Crystal record: Ca4Pt4Si3Ge (R3)

Ca4Pt4Si3Ge was derived from CaPtSi (P213) by replacing 25% of the Si by Ge in an ordered pattern.

The geometry is from r2SCAN (our DFT code, 500 eV cutoff) under symmetry constraints. Single-point runs followed with rev-vdW-DF2 (VASP). Values from PBEsol (our DFT code) and the machine-learned potential SevenNet-l3i5 follow a separate relaxation.

Computing times, on virtual CPUs of a shared AMD EPYC server
Method | k-points | One run
r2SCAN (our DFT code) | 5×5×5 | 92 s on 1 CPU
PBEsol (our DFT code) | 5×5×5 | 46 s on 1 CPU
rev-vdW-DF2 (VASP) | 5×5×5 | not given
SevenNet-l3i5 | n/a | under 1 s on 1 CPU
One run is the wall time to compute the 12-atom cell from scratch, at fixed geometry with those k-points, plus any analysis of its bands, orbitals and charges, which differs between methods.

The density of states is a broadened average over interpolated bands, and can be 20% or more from the value at the Fermi level itself.

data_Ca4Pt4Si3Ge
_symmetry_space_group_name_H-M 'R3'
_symmetry_Int_Tables_number 146
_cell_length_a 9.025
_cell_length_b 9.025
_cell_length_c 11.003
_cell_angle_alpha 90
_cell_angle_beta 90
_cell_angle_gamma 120
loop_
_atom_site_label
_atom_site_fract_x
_atom_site_fract_y
_atom_site_fract_z
Ge1 0 0 0.4225
Si1 0.3902 0.1141 0.1934
Ca1 0 0 0.1245
Ca2 0.3325 0.4156 0.2925
Pt1 0 0 0.8271
Pt2 0.1079 0.3783 0.056

At 0 K, PBEsol finds no imaginary vibration at the zone centre.

Property | Method and value
Formation energy (eV/atom) | r2SCAN gives −1.044, PBEsol gives −0.948, SevenNet-l3i5 gives −0.957
Volume per atom (Å³) | r2SCAN gives 21.56, PBEsol gives 21.23, SevenNet-l3i5 gives 22.03
Bulk modulus (GPa) | r2SCAN gives 89, PBEsol gives 87, SevenNet-l3i5 gives 78
Density of states within 0.4 eV of E_F (states/eV per atom) | r2SCAN gives 0.25, PBEsol gives 0.29, rev-vdW-DF2 gives 0.30
Shear modulus (GPa) | r2SCAN gives 19, PBEsol gives 16, SevenNet-l3i5 gives 7
Debye temperature from elasticity (K) | r2SCAN gives 201, PBEsol gives 182, SevenNet-l3i5 gives 122

It has no band gap in r2SCAN.